Cu6Pd2BiSb (P-6m2)

This crystal was modelled from Ni6In2BiSb (P-6m2; itself made from Ni3InSb by substitution) by replacing Ni by Cu, then replacing In by Pd.

How was it computed?
The geometry is from r2SCAN (VASP, 500 eV cutoff) under symmetry constraints. Values from PBEsol (VASP) and the machine-learned potential PET-OMAD-S follow a separate relaxation.

Computing times, on virtual CPUs of a shared Intel Xeon server
Method | k-points | One run
r2SCAN (VASP) | 8×8×3 | not given
PBEsol (VASP) | 8×8×3 | not given
PET-OMAD-S | n/a | under 1 s on 1 CPU
PBEsol+DMFT (w2dynamics) | 10×10×4 | 7.5 min on 16 CPUs
One run is the wall time to compute the 10-atom cell from scratch, at fixed geometry with those k-points, plus any analysis of its bands, orbitals and charges, which differs between methods. DMFT's k-points and times are for primitive cells, which can have fewer atoms, and one run covers its bands and all the iterations of its loop.

A machine-learned potential finds that this structure, once disturbed, distorts and gains at least 231 meV per atom. In a related crystal, the density of states at E_F still moved on a denser k-mesh. Optical values are for the mean permittivity over polarisations, from direct transitions, broadened by 0.1 eV or more, and lack excitons, local fields and phonons. They have a k-mesh of their own (12×12×4), which can leave them a few per cent off. Free electrons have Gaussian fillings of 0.2 eV here, and an assumed damping of 0.1 eV. In tests on known metals, the reflectance of orange or red light was typically 5 points off, but up to 30 in coloured ones such as copper and gold. In tests on known crystals, the index and extinction at 193 nm were typically 0.1 off, and at times 0.6. The density of states is a broadened average over interpolated bands, and can be 20% or more from the value at the Fermi level itself.

What does the calculation predict?
Property | r2SCAN | PBEsol | PET-OMAD-S
Formation energy (eV/atom) | 0.226 | 0.227 | 0.233
Volume per atom (Å³) | 16.33 | 16.00 | 15.94
Reflectance at 589 nm (%) | 62.1 | 62.7 | n/a
Refractive index at 589 nm | 2.61 | 2.50 | n/a
Extinction coefficient at 193 nm | 1.80 | 1.82 | n/a
Density of states at E_F (states/eV per atom) | 0.31 | 0.35 | n/a

It has no band gap in r2SCAN. Dynamical mean-field theory (PBEsol+DMFT in w2dynamics; U = 5.1 eV and J = 0.7 eV on Pd d; a static U of 2 eV on Sb p) describes the paramagnet at 600 K. Such results depend on U and J, and some true Mott insulators stay metals. The paramagnet is a Fermi liquid. It has a mass enhancement of 1.0 and no large unscreened d moment.

What is known of its stability?
At 0 K, PET-OMAD-S finds it unstable, with imaginary vibration at the zone centre (down to 62i cm⁻¹). In r2SCAN it is unstable against its elements.

Where are the atoms?
The crystal is hexagonal (P-6m2). Its primitive cell in POSCAR format:
Cu6Pd2BiSb
1.0
4.3282 0 0
-2.1641 3.7484 0
0 0 10.0679
Cu Pd Sb Bi
6 2 1 1
Direct
0.3333 0.6667 0.1342
0.3333 0.6667 0.8658
0 0 0
0.3333 0.6667 0.6264
0.3333 0.6667 0.3736
0 0 0.5
0 0 0.7501
0 0 0.2499
0.6667 0.3333 0.5
0.6667 0.3333 0